Tetragonal BaSnHfZrO6 from first principles

This crystal was modelled from SrCaZr2O6 (I-42m; itself made from SrRuO3 by substitution) by replacing Sr by Ba, then replacing 50% of the Zr by Hf in an ordered pattern, then replacing Ca by Sn.

The geometry is from r2SCAN (VASP, 520 eV cutoff) under symmetry constraints. Single-point runs followed with the hybrid HSE06 (VASP). Values from PBEsol (GPAW) follow a separate relaxation.

Computing times, on virtual CPUs of a shared Intel Xeon server
Method | k-points | One run
r2SCAN (VASP) | 6×6×6 | not given
PBEsol (GPAW) | 6×6×6 | 3 min on 4 CPUs
mBJ (VASP) | 6×6×6 | not given
HSE06 (VASP) | 4×4×4 | not given
One run is the wall time to compute the 10-atom cell from scratch, at fixed geometry with those k-points, plus any analysis of its bands, orbitals and charges, which differs between methods.

A machine-learned potential finds that this structure, once disturbed, distorts and gains at least 37 meV per atom.

The crystal is tetragonal (I-4). Its primitive cell in JSON:
{"lattice_angstrom": [[-2.9121, -4.1811, -2.9121], [2.9121, -4.1811, 2.9121], [-2.9121, 4.1811, 2.9121]], "species": ["O", "O", "O", "O", "O", "O", "Sn", "Ba", "Hf", "Zr"], "fractional": [[0.0306, 0.0337, 0.5882], [0.5576, 0.9694, 0.0031], [0.9663, 0.5544, 0.9969], [0.4456, 0.4424, 0.4118], [0.9986, 0.4986, 0.5], [0.5014, 0.0014, 0.5], [0.0, 0.0, 0.0], [0.5, 0.5, 0.0], [0.75, 0.25, 0.5], [0.25, 0.75, 0.5]]}

Band gap (eV): r2SCAN gives 3.06, HSE06 gives 3.70, PBEsol gives 2.64
Formation energy (eV/atom): r2SCAN gives −3.160, PBEsol gives −2.923
Volume per atom (Å³): r2SCAN gives 14.18, PBEsol gives 14.03

In r2SCAN the gap is direct; the valence edge is mainly O p and Sn s; the conduction edge is mainly Sn p.

At 0 K, the machine-learned potential MACE-MPA-0 finds it unstable, with imaginary vibration at the zone centre (down to 95i cm⁻¹).